Orthorhombic Na3Ba2CaP2Bi from first principles

This crystal was modelled from Na3Sr3P2Sb (P-62m) by replacing Sr by Ba, then replacing 33.3% of the Ba by Ca in an ordered pattern, then replacing Sb by Bi.

We optimised the atoms and lattice with plane-wave r2SCAN in our DFT code, keeping the symmetry. We then ran the hybrid HSE06 (our DFT code) on the result. For comparison we relaxed it with PBEsol (our DFT code).

Computing times, on virtual CPUs of a shared AMD EPYC server
Method | k-points | One run
r2SCAN (our DFT code) | 4×4×6 | 75 s on 1 CPU
PBEsol (our DFT code) | 4×4×6 | 49 s on 1 CPU
r2SCAN+D4 (our DFT code) | 4×4×6 | 46 s on 1 CPU
MGGAC (VASP) | 4×4×6 | not given
HSE06 (our DFT code) | 2×2×3 | 46 s on 1 CPU
HISS (our DFT code) | 2×2×3 | 51 s on 1 CPU
One run is the wall time to compute the 9-atom cell from scratch, at fixed geometry with those k-points, plus any analysis of its bands, orbitals and charges, which differs between methods.

Spin-orbit coupling is left out of the properties listed below, though the crystal holds Bi. The formation energy's elemental references include orthorhombic P.

The crystal is orthorhombic (Amm2). Its primitive cell in POSCAR format:
Na3Ba2CaP2Bi
1.0
7.9432 -0.074 0
-4.0357 6.99 0
0 0 4.7159
Na P Ca Ba Bi
3 2 1 2 1
Direct
0 0.741 0
0.7497 0.0096 0
0.2503 0.2599 0
0.6852 0.3384 0
0.3148 0.6532 0
0 0.4266 0.5
0.4346 0.9965 0.5
0.5654 0.562 0.5
0 0.0129 0.5

At 0 K, r2SCAN finds no imaginary vibration at the zone centre.

Property | r2SCAN | HSE06 | PBEsol
Band gap (eV) | 1.16 | 1.34 | 0.74
Formation energy (eV/atom) | −0.926 | n/a | −0.762
Volume per atom (Å³) | 28.94 | n/a | 28.06
Bulk modulus (GPa) | n/a | n/a | 34
Harmonic-mean electron mass (m_e) | 0.407 | n/a | 0.342
Harmonic-mean hole mass (m_e) | 0.37 | n/a | 0.30

In r2SCAN the gap is direct; the valence edge is mainly Bi p. AM05 in the program VASP disagrees on the harmonic-mean electron mass, giving 0.167 m_e.